Zr4TiNbN6 (Amm2)

Zr4TiNbN6 was derived from Zr4TiTaN6 (Amm2; itself made from ZrN by substitution) by replacing Ta by Nb.

How was it computed?
We optimised the atoms and lattice with plane-wave r2SCAN in VASP, keeping the symmetry. For comparison we relaxed it with PBEsol (VASP) and the machine-learned potential PET-OMat-S.

Computing times, on virtual CPUs of a shared Intel Xeon server
Method | k-points | One run
r2SCAN (VASP) | 11×6×11 | 4.5 min on 8 CPUs
PBEsol (VASP) | 11×6×11 | 2.8 min on 6 CPUs
PET-OMat-S | n/a | under 1 s on 1 CPU
One run is the wall time to compute the 12-atom cell from scratch, at fixed geometry with those k-points, plus any analysis of its bands, orbitals and charges, which differs between methods.

The density of states is a broadened average over interpolated bands, and can be 20% or more from the value at the Fermi level itself.

Where are the atoms?
data_Zr4TiNbN6
_symmetry_space_group_name_H-M 'Amm2'
_symmetry_Int_Tables_number 38
_cell_length_a 5.445
_cell_length_b 3.111
_cell_length_c 16.169
_cell_angle_alpha 90
_cell_angle_beta 90
_cell_angle_gamma 90
loop_
_atom_site_label
_atom_site_fract_x
_atom_site_fract_y
_atom_site_fract_z
N1 0.2542 0 0.9972
N2 0.2557 0 0.6695
N3 0.2602 0 0.3337
Ti1 0.5 0 0.8862
Zr1 0.5 0 0.5548
Zr2 0 0 0.1108
Zr3 0 0 0.7782
Zr4 0 0 0.4436
Nb1 0.5 0 0.2258

What does the calculation predict?
Property | r2SCAN | PBEsol | PET-OMat-S
Formation energy (eV/atom) | −1.793 | −1.784 | −1.609
Volume per atom (Å³) | 11.41 | 11.16 | 11.52
Bulk modulus (GPa) | n/a | n/a | 236
Density of states within 0.4 eV of E_F (states/eV per atom) | 0.34 | 0.34 | n/a

It has no band gap in r2SCAN.

What is known of its stability?
At 0 K, PET-OMat-S finds no imaginary vibration in a supercell of 48 atoms.